TaTiSi2 (Amm2)

This crystal was built from ZrTiSi2 (Amm2) by replacing Zr by Ta.

How was it computed?
The DFT code relaxed the cell in r2SCAN, with the DFT code's soft PAW datasets, plane waves to 500 eV, Gaussian smearing of 0.1 eV. A copy was also relaxed with the hybrid HSE06.

Computing times, on virtual CPUs of a shared Intel Xeon server
Method | k-points | One run
r2SCAN | 9×10×10 | 83 s on 1 CPU
r2SCAN+SOC | 9×10×10 | 1.9 min on 6 CPUs
HSE06 | 7×8×8 | 2.1 min on 2 CPUs
One run is the wall time to compute the 4-atom cell from scratch, at fixed geometry with those k-points, plus any analysis of its bands, orbitals and charges, which differs between methods.

The plasma energy is the unscreened one, from the bands' slopes on the Fermi surface, which was sampled on a fine grid of its own, and not on the k-mesh. It is not the plasmon's energy, which is shifted by transitions between bands. Among metals that have been measured, Drude fits to optical data mostly come within 10% of such values for simple and noble metals. They are up to about 40% lower for transition metals and their compounds, and lower still for strongly correlated ones. The mean over directions is a root mean square. Spin-orbit coupling can matter with Ta: in tests on metals with 5d elements, it lowered the plasma energy by 5% typically and 17% at most. The resistivity is only the part that phonons cause in a perfect, ordered crystal, by the Boltzmann equation with harmonic phonons and no thermal expansion. In tests, half of 74 compounds measured 1.1 to 2 times r2SCAN's value, or 1.2 to 2.1 times PBEsol's, in part from their defects. A quarter measured more, carbides often several times as much, and a few about a third less than was computed. Spin-orbit coupling is left out, and can matter with Ta: in tests with Ta, W, Re, Ir and Pt, leaving it out put the resistivity 4 to 36% low. The mean over directions is the inverse of the mean conductivity, and is near a polycrystal's value. HSE06 tends to make a metal's bands too wide and its moments too large, so a GGA is often nearer to measurement.

Where are the atoms?
data_TaTiSi2
_symmetry_space_group_name_H-M 'Amm2'
_symmetry_Int_Tables_number 38
_cell_length_a 3.678
_cell_length_b 3.465
_cell_length_c 9.341
_cell_angle_alpha 90
_cell_angle_beta 90
_cell_angle_gamma 90
loop_
_atom_site_label
_atom_site_fract_x
_atom_site_fract_y
_atom_site_fract_z
Si1 0 0 0.7264
Si2 0.5 0 0.5665
Ti1 0.5 0 0.2897
Ta1 0 0 0.0007

What is known of its stability?
At 0 K, r2SCAN finds no imaginary vibration in a supercell of 256 atoms.

What does the calculation predict?
Formation energy (eV/atom): r2SCAN gives −0.637, HSE06 gives −0.670
Volume per atom (Å³): r2SCAN gives 14.88, HSE06 gives 14.79
Resistivity from phonons at 300 K (mean over directions), in μΩ cm: r2SCAN gives 27.3
Drude plasma energy (mean over directions), in eV: r2SCAN gives 4.45

It has no band gap in r2SCAN, and the states at the Fermi level are mainly Ti d and Ta d. It has none in HSE06 either.